Relaxed structures: Ti2TaMoCo8

In Ti2TaMoCo8, one Ti atom in 4 (next to 12 Co, 2 Ta and 2 Ti) was replaced by Mg, V or Hf. All runs used one cell of 24 atoms, in which the atoms and the lattice relaxed.

Ti2TaMoCo8 (Pmm2), spin-polarized, relaxed in r2SCAN (doubtful):
{"group": "Pmm2", "cell": {"a": 4.734, "b": 4.748, "c": 6.691}, "sites": [["Co", "2e", 0.249, 0, 0.6261], ["Co", "2f", 0.2494, 0.5, 0.1235], ["Co", "2g", 0, 0.2482, 0.3717], ["Co", "2h", 0.5, 0.248, 0.877], ["Mo", "1d", 0.5, 0.5, 0.5012], ["Ta", "1b", 0, 0.5, 0.7368], ["Ti", "1a", 0, 0, 0.0032], ["Ti", "1c", 0.5, 0, 0.2625]]}

Mg substituting for Ti (next to 12 Co, 2 Ta and 2 Ti) in Ti2TaMoCo8 (Pmm2), 1 in 4, spin-polarized, relaxed in r2SCAN (doubtful):
{"group": "Fmm2", "cell": {"a": 9.488, "b": 9.514, "c": 13.367}, "sites": [["Co", "8c", 0, 0.123, 0.3144], ["Co", "8c", 0, 0.1249, 0.8128], ["Co", "8d", 0.1235, 0, 0.6864], ["Co", "8d", 0.1253, 0, 0.1878], ["Co", "16e", 0.1246, 0.2492, 0.4381], ["Co", "16e", 0.2491, 0.1241, 0.5617], ["Mg", "4a", 0, 0, 0.999], ["Mo", "8b", 0.25, 0.25, 0.2496], ["Ta", "8c", 0, 0.2483, 0.1317], ["Ti", "4a", 0, 0, 0.4983], ["Ti", "8d", 0.2475, 0, 0.8691]]}

Mg substituting for Ti (next to 12 Co, 2 Ta and 2 Ti) in Ti2TaMoCo8 (Pmm2), 1 in 4, spin-polarized, relaxed in PBEsol:
{"group": "Fmm2", "cell": {"a": 9.303, "b": 9.321, "c": 13.183}, "sites": [["Co", "8c", 0, 0.1248, 0.312], ["Co", "8c", 0, 0.1282, 0.8102], ["Co", "8d", 0.1252, 0, 0.6882], ["Co", "8d", 0.1275, 0, 0.1891], ["Co", "16e", 0.126, 0.2466, 0.4365], ["Co", "16e", 0.2468, 0.126, 0.564], ["Mg", "4a", 0, 0, 0.9976], ["Mo", "8b", 0.25, 0.25, 0.2526], ["Ta", "8c", 0, 0.2494, 0.1268], ["Ti", "4a", 0, 0, 0.4973], ["Ti", "8d", 0.2487, 0, 0.8726]]}

V substituting for Ti (next to 12 Co, 2 Ta and 2 Ti) in Ti2TaMoCo8 (Pmm2), 1 in 4, spin-polarized, relaxed in r2SCAN (doubtful):
{"group": "Fmm2", "cell": {"a": 9.448, "b": 9.465, "c": 13.37}, "sites": [["Co", "8c", 0, 0.1233, 0.3146], ["Co", "8c", 0, 0.1255, 0.8124], ["Co", "8d", 0.1235, 0, 0.6861], ["Co", "8d", 0.1263, 0, 0.1886], ["Co", "16e", 0.1247, 0.2499, 0.4375], ["Co", "16e", 0.2495, 0.1239, 0.5618], ["Mo", "8b", 0.25, 0.25, 0.2501], ["Ta", "8c", 0, 0.2434, 0.128], ["Ti", "4a", 0, 0, 0.4982], ["Ti", "8d", 0.2425, 0, 0.8723], ["V", "4a", 0, 0, 0.0006]]}

V substituting for Ti (next to 12 Co, 2 Ta and 2 Ti) in Ti2TaMoCo8 (Pmm2), 1 in 4, spin-polarized, relaxed in PBEsol:
{"group": "Fmm2", "cell": {"a": 9.272, "b": 9.273, "c": 13.116}, "sites": [["Co", "8c", 0, 0.1243, 0.8132], ["Co", "8c", 0, 0.1249, 0.3127], ["Co", "8d", 0.1249, 0, 0.187], ["Co", "8d", 0.1252, 0, 0.6877], ["Co", "16e", 0.1252, 0.2479, 0.9378], ["Co", "16e", 0.2492, 0.1247, 0.0621], ["Mo", "8b", 0.25, 0.25, 0.2527], ["Ta", "8c", 0, 0.2466, 0.1254], ["Ti", "4a", 0, 0, 0.4971], ["Ti", "8d", 0.2462, 0, 0.8743], ["V", "4a", 0, 0, 0.9976]]}

Hf substituting for Ti (next to 12 Co, 2 Ta and 2 Ti) in Ti2TaMoCo8 (Pmm2), 1 in 4, spin-polarized, relaxed in r2SCAN (doubtful):
{"group": "Fmm2", "cell": {"a": 9.491, "b": 9.527, "c": 13.466}, "sites": [["Co", "8c", 0, 0.1238, 0.3133], ["Co", "8c", 0, 0.1252, 0.8137], ["Co", "8d", 0.1243, 0, 0.6877], ["Co", "8d", 0.1253, 0, 0.1873], ["Co", "16e", 0.1252, 0.2479, 0.4377], ["Co", "16e", 0.2481, 0.1245, 0.5622], ["Hf", "4a", 0, 0, 0.9983], ["Mo", "8b", 0.25, 0.25, 0.2495], ["Ta", "8c", 0, 0.246, 0.6339], ["Ti", "4a", 0, 0, 0.4986], ["Ti", "8d", 0.2452, 0, 0.3664]]}

Hf substituting for Ti (next to 12 Co, 2 Ta and 2 Ti) in Ti2TaMoCo8 (Pmm2), 1 in 4, spin-polarized, relaxed in PBEsol:
{"group": "Fmm2", "cell": {"a": 9.324, "b": 9.344, "c": 13.215}, "sites": [["Co", "8c", 0, 0.1254, 0.3118], ["Co", "8c", 0, 0.1265, 0.8116], ["Co", "8d", 0.1258, 0, 0.6881], ["Co", "8d", 0.1263, 0, 0.1883], ["Co", "16e", 0.1266, 0.2469, 0.4368], ["Co", "16e", 0.2478, 0.1264, 0.5635], ["Hf", "4a", 0, 0, 0.9974], ["Mo", "8b", 0.25, 0.25, 0.2528], ["Ta", "8c", 0, 0.2454, 0.6298], ["Ti", "4a", 0, 0, 0.4977], ["Ti", "8d", 0.2448, 0, 0.3693]]}
